Relaxed structures: NbCrN

In NbCrN, every Cr atom was replaced by Al, Ti, V or Ru. Each began in the structure of NbCrN, and the atoms and the lattice relaxed within its symmetry.

NbCrN (P4/nmm), relaxed in r2SCAN (our DFT code):
{"group": "P4/nmm", "origin": 2, "cell": {"a": 3.007, "c": 7.365}, "sites": [["Cr", "2c", 0.25, 0.25, 0.9146], ["N", "2c", 0.25, 0.25, 0.6376], ["Nb", "2c", 0.25, 0.25, 0.3215]]}

NbCrN (P4/nmm), relaxed in AM05 (VASP):
{"group": "P4/nmm", "origin": 2, "cell": {"a": 2.991, "c": 7.267}, "sites": [["Cr", "2c", 0.25, 0.25, 0.9141], ["N", "2c", 0.25, 0.25, 0.6387], ["Nb", "2c", 0.25, 0.25, 0.3253]]}

NbCrN (P4/nmm), relaxed in BEEF-vdW (VASP):
{"group": "P4/nmm", "origin": 2, "cell": {"a": 3.021, "c": 7.406}, "sites": [["Cr", "2c", 0.25, 0.25, 0.9144], ["N", "2c", 0.25, 0.25, 0.6377], ["Nb", "2c", 0.25, 0.25, 0.3222]]}

NbCrN (P4/nmm), relaxed in r2SCAN+rVV10 (VASP):
{"group": "P4/nmm", "origin": 2, "cell": {"a": 3.021, "c": 7.373}, "sites": [["Cr", "2c", 0.25, 0.25, 0.9161], ["N", "2c", 0.25, 0.25, 0.638], ["Nb", "2c", 0.25, 0.25, 0.3195]]}

NbCrN (P4/nmm), relaxed in HSE06 (our DFT code):
{"group": "P4/nmm", "origin": 2, "cell": {"a": 2.983, "c": 7.338}, "sites": [["Cr", "2c", 0.25, 0.25, 0.9156], ["N", "2c", 0.25, 0.25, 0.6364], ["Nb", "2c", 0.25, 0.25, 0.321]]}

NbAlN (P4/nmm), unstable to distortion according to a learned potential, relaxed in r2SCAN (our DFT code):
{"group": "P4/nmm", "origin": 2, "cell": {"a": 3.055, "c": 7.862}, "sites": [["Al", "2c", 0.25, 0.25, 0.8977], ["N", "2c", 0.25, 0.25, 0.6156], ["Nb", "2c", 0.25, 0.25, 0.3276]]}

NbAlN (P4/nmm), unstable to distortion according to a learned potential, relaxed in PBEsol (our DFT code):
{"group": "P4/nmm", "origin": 2, "cell": {"a": 2.995, "c": 8.307}, "sites": [["Al", "2c", 0.25, 0.25, 0.8903], ["N", "2c", 0.25, 0.25, 0.6065], ["Nb", "2c", 0.25, 0.25, 0.3382]]}

NbAlN (P4/nmm), unstable to distortion according to a learned potential, relaxed in BEEF-vdW (VASP):
{"group": "P4/nmm", "origin": 2, "cell": {"a": 3.062, "c": 7.961}, "sites": [["Al", "2c", 0.25, 0.25, 0.8974], ["N", "2c", 0.25, 0.25, 0.6138], ["Nb", "2c", 0.25, 0.25, 0.3282]]}

NbAlN (P4/nmm), unstable to distortion according to a learned potential, relaxed in r2SCAN+rVV10 (VASP):
{"group": "P4/nmm", "origin": 2, "cell": {"a": 3.074, "c": 7.813}, "sites": [["Al", "2c", 0.25, 0.25, 0.8997], ["N", "2c", 0.25, 0.25, 0.6167], ["Nb", "2c", 0.25, 0.25, 0.3243]]}

NbAlN (P4/nmm), unstable to distortion according to a learned potential, relaxed in HSE06 (our DFT code):
{"group": "P4/nmm", "origin": 2, "cell": {"a": 3.03, "c": 7.937}, "sites": [["Al", "2c", 0.25, 0.25, 0.8945], ["N", "2c", 0.25, 0.25, 0.6122], ["Nb", "2c", 0.25, 0.25, 0.3304]]}

NbTiN (P4/nmm), relaxed in PBEsol (our DFT code):
{"group": "P4/nmm", "origin": 2, "cell": {"a": 3.104, "c": 7.915}, "sites": [["N", "2c", 0.25, 0.25, 0.6462], ["Nb", "2c", 0.25, 0.25, 0.3736], ["Ti", "2c", 0.25, 0.25, 0.8984]]}

NbTiN (P4/nmm), relaxed in AM05 (VASP):
{"group": "P4/nmm", "origin": 2, "cell": {"a": 3.097, "c": 7.923}, "sites": [["N", "2c", 0.25, 0.25, 0.6457], ["Nb", "2c", 0.25, 0.25, 0.3741], ["Ti", "2c", 0.25, 0.25, 0.8979]]}

NbTiN (P4/nmm), relaxed in BEEF-vdW (VASP):
{"group": "P4/nmm", "origin": 2, "cell": {"a": 3.138, "c": 8.001}, "sites": [["N", "2c", 0.25, 0.25, 0.6468], ["Nb", "2c", 0.25, 0.25, 0.374], ["Ti", "2c", 0.25, 0.25, 0.8988]]}

NbTiN (P4/nmm), relaxed in r2SCAN+rVV10 (VASP):
{"group": "P4/nmm", "origin": 2, "cell": {"a": 3.153, "c": 7.905}, "sites": [["N", "2c", 0.25, 0.25, 0.6484], ["Nb", "2c", 0.25, 0.25, 0.3717], ["Ti", "2c", 0.25, 0.25, 0.9004]]}

NbTiN (P4/nmm), relaxed in HSE06 (our DFT code):
{"group": "P4/nmm", "origin": 2, "cell": {"a": 3.111, "c": 7.935}, "sites": [["N", "2c", 0.25, 0.25, 0.6478], ["Nb", "2c", 0.25, 0.25, 0.3758], ["Ti", "2c", 0.25, 0.25, 0.8981]]}

NbVN (P4/nmm), relaxed in r2SCAN (our DFT code):
{"group": "P4/nmm", "origin": 2, "cell": {"a": 3.071, "c": 7.406}, "sites": [["N", "2c", 0.25, 0.25, 0.6388], ["Nb", "2c", 0.25, 0.25, 0.3279], ["V", "2c", 0.25, 0.25, 0.9158]]}

NbVN (P4/nmm), relaxed in PBEsol (our DFT code):
{"group": "P4/nmm", "origin": 2, "cell": {"a": 3.056, "c": 7.331}, "sites": [["N", "2c", 0.25, 0.25, 0.6399], ["Nb", "2c", 0.25, 0.25, 0.3314], ["V", "2c", 0.25, 0.25, 0.9161]]}

NbVN (P4/nmm), relaxed in AM05 (VASP):
{"group": "P4/nmm", "origin": 2, "cell": {"a": 3.05, "c": 7.328}, "sites": [["N", "2c", 0.25, 0.25, 0.6393], ["Nb", "2c", 0.25, 0.25, 0.3315], ["V", "2c", 0.25, 0.25, 0.9158]]}

NbVN (P4/nmm), relaxed in BEEF-vdW (VASP):
{"group": "P4/nmm", "origin": 2, "cell": {"a": 3.083, "c": 7.448}, "sites": [["N", "2c", 0.25, 0.25, 0.6387], ["Nb", "2c", 0.25, 0.25, 0.3286], ["V", "2c", 0.25, 0.25, 0.9158]]}

NbVN (P4/nmm), relaxed in r2SCAN+rVV10 (VASP):
{"group": "P4/nmm", "origin": 2, "cell": {"a": 3.086, "c": 7.415}, "sites": [["N", "2c", 0.25, 0.25, 0.6394], ["Nb", "2c", 0.25, 0.25, 0.3263], ["V", "2c", 0.25, 0.25, 0.9165]]}

NbVN (P4/nmm), relaxed in HSE06 (our DFT code):
{"group": "P4/nmm", "origin": 2, "cell": {"a": 3.05, "c": 7.362}, "sites": [["N", "2c", 0.25, 0.25, 0.6387], ["Nb", "2c", 0.25, 0.25, 0.3278], ["V", "2c", 0.25, 0.25, 0.9162]]}

NbRuN (P4/nmm), relaxed in PBEsol (our DFT code):
{"group": "P4/nmm", "origin": 2, "cell": {"a": 3.007, "c": 7.802}, "sites": [["N", "2c", 0.25, 0.25, 0.6251], ["Nb", "2c", 0.25, 0.25, 0.3396], ["Ru", "2c", 0.25, 0.25, 0.8876]]}

NbRuN (P4/nmm), relaxed in AM05 (VASP):
{"group": "P4/nmm", "origin": 2, "cell": {"a": 3.001, "c": 7.785}, "sites": [["N", "2c", 0.25, 0.25, 0.6252], ["Nb", "2c", 0.25, 0.25, 0.3396], ["Ru", "2c", 0.25, 0.25, 0.8877]]}

NbRuN (P4/nmm), relaxed in BEEF-vdW (VASP):
{"group": "P4/nmm", "origin": 2, "cell": {"a": 3.034, "c": 7.959}, "sites": [["N", "2c", 0.25, 0.25, 0.6235], ["Nb", "2c", 0.25, 0.25, 0.3375], ["Ru", "2c", 0.25, 0.25, 0.8866]]}

NbRuN (P4/nmm), relaxed in r2SCAN+rVV10 (VASP):
{"group": "P4/nmm", "origin": 2, "cell": {"a": 3.037, "c": 7.886}, "sites": [["N", "2c", 0.25, 0.25, 0.624], ["Nb", "2c", 0.25, 0.25, 0.3348], ["Ru", "2c", 0.25, 0.25, 0.8879]]}

NbRuN (P4/nmm), relaxed in HSE06 (our DFT code):
{"group": "P4/nmm", "origin": 2, "cell": {"a": 3.0, "c": 7.837}, "sites": [["N", "2c", 0.25, 0.25, 0.6217], ["Nb", "2c", 0.25, 0.25, 0.3358], ["Ru", "2c", 0.25, 0.25, 0.8846]]}

NbTiN (P4/nmm), held on the lattice of NbCrN, relaxed in r2SCAN (our DFT code):
{"group": "P4/nmm", "origin": 2, "cell": {"a": 3.007, "c": 7.365}, "sites": [["N", "2c", 0.25, 0.25, 0.6306], ["Nb", "2c", 0.25, 0.25, 0.3327], ["Ti", "2c", 0.25, 0.25, 0.9137]]}

NbTiN (P4/nmm), held on the lattice of NbCrN, relaxed in PBEsol (our DFT code):
{"group": "P4/nmm", "origin": 2, "cell": {"a": 2.998, "c": 7.276}, "sites": [["N", "2c", 0.25, 0.25, 0.6378], ["Nb", "2c", 0.25, 0.25, 0.3409], ["Ti", "2c", 0.25, 0.25, 0.9164]]}

NbTiN (P4/nmm), held on the lattice of NbCrN, relaxed in AM05 (VASP):
{"group": "P4/nmm", "origin": 2, "cell": {"a": 2.992, "c": 7.267}, "sites": [["N", "2c", 0.25, 0.25, 0.6374], ["Nb", "2c", 0.25, 0.25, 0.341], ["Ti", "2c", 0.25, 0.25, 0.9161]]}

NbTiN (P4/nmm), held on the lattice of NbCrN, relaxed in BEEF-vdW (VASP):
{"group": "P4/nmm", "origin": 2, "cell": {"a": 3.021, "c": 7.408}, "sites": [["N", "2c", 0.25, 0.25, 0.6307], ["Nb", "2c", 0.25, 0.25, 0.3344], ["Ti", "2c", 0.25, 0.25, 0.9126]]}

NbTiN (P4/nmm), held on the lattice of NbCrN, relaxed in r2SCAN+rVV10 (VASP):
{"group": "P4/nmm", "origin": 2, "cell": {"a": 3.021, "c": 7.373}, "sites": [["N", "2c", 0.25, 0.25, 0.631], ["Nb", "2c", 0.25, 0.25, 0.3306], ["Ti", "2c", 0.25, 0.25, 0.9151]]}

NbTiN (P4/nmm), held on the lattice of NbCrN, relaxed in HSE06 (our DFT code):
{"group": "P4/nmm", "origin": 2, "cell": {"a": 2.983, "c": 7.337}, "sites": [["N", "2c", 0.25, 0.25, 0.6345], ["Nb", "2c", 0.25, 0.25, 0.3357], ["Ti", "2c", 0.25, 0.25, 0.9152]]}
